Crystal record: AlWN2 (Imm2)

This crystal was modelled from VWN2 (Imm2; itself made from WN by substitution) by replacing V by Al.

How was it computed?
PBE: plane-wave DFT (Quantum ESPRESSO), gave the structure
PET-OMat-S: machine-learned potential, relaxed for itself
LAK: meta-GGA DFT (VASP), at the PBE geometry
AM05: plane-wave DFT (VASP), relaxed for itself

Computing times, on virtual CPUs of a shared server
Method | k-points | One run
PBE (Quantum ESPRESSO) | 15×15×15 | 1.8 min on 6 CPUs
AM05 (VASP) | 15×15×15 | not given
LAK (VASP) | 15×15×15 | not given
PET-OMat-S | n/a | under 1 s on 1 CPU
One run is the wall time to compute the 4-atom cell from scratch, at fixed geometry with those k-points, plus any analysis of its bands, orbitals and charges, which differs between methods.

The density of states is a broadened average over interpolated bands, and can be 20% or more from the value at the Fermi level itself. The Fermi velocity is from interpolated bands, which at times puts it 10 to 20% too low.

Where are the atoms?
Orthorhombic, Imm2 (No. 44), with a = 2.812 Å, b = 5.569 Å, c = 4.988 Å
N 4d (0, 0.244, 0.334)
Al 2a (0, 0, 0.996)
W 2b (0, 1/2, 0.002)

What does the calculation predict?
Formation energy (eV/atom): PBE gives −0.318, PET-OMat-S gives −0.390
Volume per atom (Å³): PBE gives 9.76, PET-OMat-S gives 9.64, AM05 gives 9.48
Bulk modulus (GPa): PET-OMat-S gives 271
Density of states at E_F (states/eV per atom): PBE gives 0.32, LAK gives 0.27, AM05 gives 0.32
Mean Fermi velocity (10⁵ m/s): PBE gives 3.8, LAK gives 4.3, AM05 gives 3.9

It has no band gap in PBE, and the states at the Fermi level are mainly W d and N p.

What is known of its stability?
At 0 K, PET-OMat-S finds no imaginary vibration in a supercell of 32 atoms.